Relaxed structures: In2AlP3

In In2AlP3, one Al atom in 4 (site 2 of 2) was replaced by Si, Zn or Ge. All runs used one cell of 24 atoms, in which the atoms and the lattice relaxed.

In2AlP3 (Pm), relaxed in r2SCAN:
{"group": "Pm", "cell": {"a": 7.057, "b": 4.07, "c": 9.972, "beta": 90.08}, "sites": [["Al", "1a", 0.0025, 0, 0.0002], ["Al", "1a", 0.3305, 0, 0.3334], ["In", "1a", 0.6677, 0, 0.6658], ["In", "1b", 0.1662, 0.5, 0.6661], ["In", "1b", 0.4971, 0.5, 0.0075], ["In", "1b", 0.8367, 0.5, 0.3267], ["P", "1a", 0.0014, 0, 0.7614], ["P", "1a", 0.3159, 0, 0.0945], ["P", "1a", 0.6525, 0, 0.4091], ["P", "1b", 0.1808, 0.5, 0.4102], ["P", "1b", 0.4994, 0.5, 0.7539], ["P", "1b", 0.8493, 0.5, 0.0714]]}

In2AlP3 (Pm), relaxed in PBEsol:
{"group": "Pm", "cell": {"a": 7.027, "b": 4.057, "c": 9.931, "beta": 90.01}, "sites": [["Al", "1a", 0.0022, 0, 0.0002], ["Al", "1a", 0.3308, 0, 0.3337], ["In", "1a", 0.6676, 0, 0.6657], ["In", "1b", 0.166, 0.5, 0.666], ["In", "1b", 0.4969, 0.5, 0.0075], ["In", "1b", 0.8369, 0.5, 0.3267], ["P", "1a", 0.0013, 0, 0.7609], ["P", "1a", 0.3162, 0, 0.0943], ["P", "1a", 0.6534, 0, 0.4093], ["P", "1b", 0.1806, 0.5, 0.4104], ["P", "1b", 0.4993, 0.5, 0.7539], ["P", "1b", 0.8487, 0.5, 0.0714]]}

In2AlP3 (Pm), relaxed in r2SCAN+D3(BJ)-ATM:
{"group": "Pm", "cell": {"a": 7.032, "b": 4.055, "c": 9.937, "beta": 90.07}, "sites": [["Al", "1a", 0.0024, 0, 0.0002], ["Al", "1a", 0.3305, 0, 0.3334], ["In", "1a", 0.6677, 0, 0.6656], ["In", "1b", 0.1661, 0.5, 0.666], ["In", "1b", 0.4971, 0.5, 0.0077], ["In", "1b", 0.8368, 0.5, 0.3266], ["P", "1a", 0.0014, 0, 0.7614], ["P", "1a", 0.3158, 0, 0.0946], ["P", "1a", 0.6525, 0, 0.409], ["P", "1b", 0.1809, 0.5, 0.4102], ["P", "1b", 0.4994, 0.5, 0.754], ["P", "1b", 0.8493, 0.5, 0.0713]]}

In2AlP3 (Pm), relaxed in HSE06:
{"group": "Pm", "cell": {"a": 7.051, "b": 4.066, "c": 9.968, "beta": 90.08}, "sites": [["Al", "1a", 0.0024, 0, 0.0001], ["Al", "1a", 0.3306, 0, 0.3333], ["In", "1a", 0.6674, 0, 0.6658], ["In", "1b", 0.1663, 0.5, 0.6662], ["In", "1b", 0.4971, 0.5, 0.0074], ["In", "1b", 0.8367, 0.5, 0.3267], ["P", "1a", 0.0013, 0, 0.761], ["P", "1a", 0.3163, 0, 0.0942], ["P", "1a", 0.6529, 0, 0.4092], ["P", "1b", 0.1805, 0.5, 0.4104], ["P", "1b", 0.4995, 0.5, 0.7539], ["P", "1b", 0.8489, 0.5, 0.0717]]}

Si substituting for Al (site 2 of 2) in In2AlP3 (Pm), 1 in 4, relaxed in r2SCAN:
24
Lattice="-7.0294 -4.1003 -0.0129 7.0294 -4.1003 0.0129 0.0179 4.1003 9.9011" pbc="T T T"
Al -0.026 -4.1 0.014
P -0.015 -4.1 2.388
P 3.524 -2.064 2.428
P -3.506 -2.037 2.415
P -0.019 0 2.381
In -4.666 -4.1 3.284
In 2.344 -4.1 3.322
In -1.17 -2.053 3.321
In 5.86 -2.047 3.334
P 2.45 -4.1 5.872
P -1.292 -2.069 5.878
P 5.738 -2.031 5.891
P 2.534 0 5.885
Si -2.269 -4.1 6.561
Al -2.301 0 6.595
In 1.167 -2.045 6.669
In 1.167 2.045 6.669
P 4.814 0 8.883
P -2.208 0 8.969
P 1.06 -2.046 9.207
P 1.06 2.046 9.207
In 3.548 -2.053 9.797
In -3.482 -2.048 9.784
Al 7.028 0 9.898

Si substituting for Al (site 2 of 2) in In2AlP3 (Pm), 1 in 4, relaxed in PBEsol:
24
Lattice="-7.047 -4.0636 -0.0016 7.047 -4.0636 0.0016 0.0021 4.0636 9.8447" pbc="T T T"
Al -0.016 -4.064 0.012
P -0.003 -4.064 2.379
P -3.515 -2.022 2.4
P 3.532 -2.042 2.401
P -0.027 0 2.384
In -4.693 -4.064 3.269
In 2.35 -4.064 3.296
In -1.185 -2.045 3.302
In 5.862 -2.018 3.304
P 2.46 -4.064 5.833
P 2.517 0 5.846
P -1.303 -2.079 5.851
P 5.744 -1.985 5.853
Si -2.33 -4.064 6.542
In 1.157 -2.034 6.621
Al -2.328 0 6.57
In 1.157 2.034 6.621
P 4.821 0 8.834
P -2.213 0 8.93
P 1.058 -2.031 9.152
P 1.058 2.031 9.152
In -3.506 -2.028 9.719
In 3.541 -2.036 9.721
Al 7.032 0 9.836

Si substituting for Al (site 2 of 2) in In2AlP3 (Pm), 1 in 4, relaxed in r2SCAN+D3(BJ)-ATM:
24
Lattice="-7.0063 -4.086 -0.0125 7.0063 -4.086 0.0125 0.0174 4.086 9.8534" pbc="T T T"
Al -0.025 -4.086 0.013
P -0.014 -4.086 2.378
P 3.512 -2.057 2.414
P -3.494 -2.029 2.401
P -0.021 0 2.373
In -4.651 -4.086 3.268
In 2.337 -4.086 3.307
In -1.166 -2.048 3.307
In 5.84 -2.038 3.319
P 2.444 -4.086 5.848
P -1.291 -2.064 5.853
P 5.716 -2.022 5.866
P 2.526 0 5.859
Si -2.263 -4.086 6.529
In 1.162 -2.038 6.633
Al -2.293 0 6.564
In 1.162 2.038 6.633
P 4.801 0 8.841
P -2.199 0 8.928
P 1.055 -2.039 9.163
P 1.055 2.039 9.163
In -3.471 -2.041 9.731
In 3.536 -2.045 9.743
Al 7.005 0 9.85

Zn substituting for Al (site 2 of 2) in In2AlP3 (Pm), 1 in 4, relaxed in r2SCAN:
24
Lattice="-7.0292 -4.0589 0.0061 7.0292 -4.0589 -0.0061 -0.0086 4.0589 10.012" pbc="T T T"
P -0.021 -4.059 2.383
P -0.007 0 2.372
P -3.517 -2.037 2.461
P 3.512 -2.022 2.455
In 2.33 -4.059 3.364
In -1.167 -2.02 3.377
In 5.862 -2.039 3.371
In 2.323 0 3.395
P 2.429 -4.059 5.917
P -1.287 -2.028 5.897
P 5.742 -2.031 5.891
P 2.45 0 5.916
Zn -2.305 -4.059 6.695
In 1.123 -2.009 6.728
Al -2.306 0 6.659
In 1.123 2.009 6.728
P -2.232 0 9.056
P 4.809 0 9.059
P 1.055 -2.029 9.281
P 1.055 2.029 9.281
In -3.49 -2.046 9.938
In 3.539 -2.013 9.932
Al -0.026 0 10.003
Al 6.993 0 9.997

Zn substituting for Al (site 2 of 2) in In2AlP3 (Pm), 1 in 4, relaxed in PBEsol:
24
Lattice="-6.9976 -4.0423 0.0093 6.9976 -4.0423 -0.0093 -0.0132 4.0423 9.9658" pbc="T T T"
P -0.022 -4.042 2.377
P 3.496 -2.013 2.441
P -0.008 0 2.366
P -3.502 -2.03 2.451
In 2.32 -4.042 3.35
In -1.161 -2.011 3.366
In 5.837 -2.032 3.356
In 2.313 0 3.382
P 2.409 -4.042 5.889
P -1.289 -2.031 5.874
P 5.708 -2.011 5.864
P 2.443 0 5.893
Al -2.298 0 6.624
Zn -2.299 -4.042 6.66
In 1.113 -1.997 6.693
In 1.113 1.997 6.693
P -2.23 0 9.016
P 4.778 0 9.004
P 1.05 -2.021 9.236
P 1.05 2.021 9.236
In -3.477 -2.039 9.893
In 3.521 -2.003 9.884
Al 6.957 0 9.945
Al -0.029 0 9.957

Zn substituting for Al (site 2 of 2) in In2AlP3 (Pm), 1 in 4, relaxed in r2SCAN+D3(BJ)-ATM:
24
Lattice="-7.003 -4.0438 0.0049 7.003 -4.0438 -0.0049 -0.0069 4.0438 9.9777" pbc="T T T"
P -0.02 -4.044 2.374
P 3.5 -2.014 2.446
P -0.007 0 2.363
P -3.503 -2.03 2.45
In 2.322 -4.044 3.354
In -1.162 -2.012 3.367
In 5.841 -2.031 3.362
In 2.314 0 3.386
P 2.421 -4.044 5.897
P -1.283 -2.022 5.877
P 5.72 -2.022 5.872
P 2.444 0 5.898
Al -2.297 0 6.636
Zn -2.295 -4.044 6.671
In 1.118 -2.001 6.705
In 1.118 2.001 6.705
P -2.221 0 9.024
P 4.794 0 9.027
P 1.053 -2.022 9.25
P 1.053 2.022 9.25
In -3.475 -2.039 9.902
In 3.528 -2.005 9.897
Al -0.024 0 9.968
Al 6.969 0 9.963

Zn substituting for Al (site 2 of 2) in In2AlP3 (Pm), 1 in 4, relaxed in HSE06:
24
Lattice="-7.0385 -4.0649 0.0081 7.0385 -4.0649 -0.0081 -0.0115 4.0649 9.9842" pbc="T T T"
P -0.02 -4.065 2.385
P -0.006 0 2.369
P -3.522 -2.039 2.465
P 3.516 -2.026 2.457
In 2.335 -4.065 3.352
In -1.168 -2.021 3.359
In 5.871 -2.044 3.351
In 2.326 0 3.375
P 2.427 -4.065 5.904
P -1.285 -2.022 5.881
P 5.753 -2.043 5.873
P 2.434 0 5.896
Al -2.31 0 6.639
Zn -2.314 -4.065 6.666
In 1.123 -2.01 6.701
In 1.123 2.01 6.701
P -2.241 0 9.041
P 4.807 0 9.056
P 1.059 -2.032 9.257
P 1.059 2.032 9.257
In -3.498 -2.047 9.912
In 3.54 -2.018 9.904
Al -0.028 0 9.973
Al 7.002 0 9.961

Ge substituting for Al (site 2 of 2) in In2AlP3 (Pm), 1 in 4, relaxed in r2SCAN:
24
Lattice="-7.0564 -4.1082 -0.0038 7.0564 -4.1082 0.0038 0.0054 4.1082 9.959" pbc="T T T"
Al -0.029 -4.108 0.012
P -0.025 -4.108 2.397
P -0.007 0 2.36
P 3.526 -2.062 2.459
P -3.531 -2.046 2.456
In 2.34 -4.108 3.339
In 5.885 -2.071 3.319
In -1.171 -2.037 3.316
In 2.353 0 3.321
P 2.435 -4.108 5.902
P 5.803 -2.139 5.871
P -1.254 -1.969 5.867
P 2.47 0 5.889
Ge -2.263 -4.108 6.593
Al -2.343 0 6.647
In 1.166 -2.039 6.712
In 1.166 2.039 6.712
P -2.237 0 9.03
P 4.821 0 9.022
P 1.056 -2.047 9.255
P 1.056 2.047 9.255
In -3.512 -2.05 9.879
In 3.545 -2.058 9.883
Al 7.048 0 9.944

Ge substituting for Al (site 2 of 2) in In2AlP3 (Pm), 1 in 4, relaxed in PBEsol:
24
Lattice="-7.0267 -4.0936 -0.0081 7.0267 -4.0936 0.0081 0.0113 4.0936 9.918" pbc="T T T"
Al -0.026 -4.094 0.013
P -0.021 -4.094 2.392
P 3.514 -2.055 2.45
P -3.513 -2.038 2.442
P -0.005 0 2.358
In -4.679 -4.094 3.3
In 2.334 -4.094 3.326
In 5.863 -2.062 3.311
In -1.164 -2.031 3.303
P -1.247 -1.972 5.843
P 2.423 -4.094 5.876
P 5.779 -2.121 5.851
P 2.461 0 5.864
Ge -2.25 -4.094 6.562
Al -2.333 0 6.616
In 1.164 -2.033 6.686
In 1.164 2.033 6.686
P -2.223 0 8.993
P 4.804 0 8.985
P 1.061 -2.039 9.218
P 1.061 2.039 9.218
In 3.538 -2.05 9.842
In -3.489 -2.044 9.834
Al 7.026 0 9.907

Ge substituting for Al (site 2 of 2) in In2AlP3 (Pm), 1 in 4, relaxed in r2SCAN+D3(BJ)-ATM:
24
Lattice="-7.0295 -4.0939 -0.0052 7.0295 -4.0939 0.0052 0.0073 4.0939 9.9193" pbc="T T T"
Al -0.028 -4.094 0.013
P -0.007 0 2.35
P -0.024 -4.094 2.389
P 3.513 -2.055 2.449
P -3.517 -2.039 2.444
In 2.332 -4.094 3.328
In 5.863 -2.064 3.309
In -1.166 -2.03 3.304
In 2.344 0 3.309
P 5.781 -2.132 5.85
P -1.248 -1.962 5.845
P 2.426 -4.094 5.881
P 2.463 0 5.867
Ge -2.25 -4.094 6.562
Al -2.333 0 6.621
In 1.162 -2.031 6.685
In 1.162 2.031 6.685
P -2.226 0 8.995
P 4.805 0 8.983
P 1.053 -2.039 9.219
P 1.053 2.039 9.219
In -3.496 -2.044 9.837
In 3.534 -2.05 9.842
Al -0.006 -4.094 9.898

Ge substituting for Al (site 2 of 2) in In2AlP3 (Pm), 1 in 4, relaxed in HSE06:
24
Lattice="-7.0563 -4.1084 0.0013 7.0563 -4.1084 -0.0013 -0.0019 4.1084 9.9339" pbc="T T T"
Al -0.025 -4.108 0.016
P -0.024 -4.108 2.402
P -0.009 0 2.352
P 3.526 -2.064 2.452
P -3.531 -2.045 2.453
In -4.704 -4.108 3.306
In 2.342 -4.108 3.333
In 5.885 -2.074 3.309
In -1.171 -2.034 3.31
P 2.436 -4.108 5.892
P 5.805 -2.139 5.857
P -1.252 -1.969 5.858
P 2.438 0 5.873
Ge -2.286 -4.108 6.555
Al -2.334 0 6.635
In 1.158 -2.041 6.694
In 1.158 2.041 6.694
P -2.242 0 9.018
P 4.805 0 8.984
P 1.053 -2.047 9.232
P 1.053 2.047 9.232
Al -0.018 -4.108 9.907
In -3.516 -2.051 9.854
In 3.54 -2.058 9.853
